Relaxed structures: InSe

In InSe, every Se atom was replaced by S or Te. Each began in the structure of InSe, and the atoms and the lattice relaxed within its symmetry.

InS (R3m), relaxed in rev-vdW-DF2 (Quantum ESPRESSO):
{"group": "R3m", "cell": {"a": 3.895, "c": 24.272}, "sites": [["In", "3a", 0, 0, 0.112], ["In", "3a", 0, 0, 0.9965], ["S", "3a", 0, 0, 0.281], ["S", "3a", 0, 0, 0.4942]]}

InS (R3m), relaxed in HSE06+D3(BJ) (VASP):
{"group": "R3m", "cell": {"a": 3.836, "c": 23.754}, "sites": [["In", "3a", 0, 0, 0.1125], ["In", "3a", 0, 0, 0.996], ["S", "3a", 0, 0, 0.2805], ["S", "3a", 0, 0, 0.4947]]}

InS (R3m), held on the lattice of InSe, relaxed in rev-vdW-DF2 (Quantum ESPRESSO):
{"group": "R3m", "cell": {"a": 4.056, "c": 25.171}, "sites": [["In", "3a", 0, 0, 0.1106], ["In", "3a", 0, 0, 0.9979], ["S", "3a", 0, 0, 0.2872], ["S", "3a", 0, 0, 0.4878]]}

InS (R3m), held on the lattice of InSe, relaxed in HSE06+D3(BJ) (VASP):
{"group": "R3m", "cell": {"a": 3.98, "c": 24.57}, "sites": [["In", "3a", 0, 0, 0.1111], ["In", "3a", 0, 0, 0.9975], ["S", "3a", 0, 0, 0.2863], ["S", "3a", 0, 0, 0.4888]]}
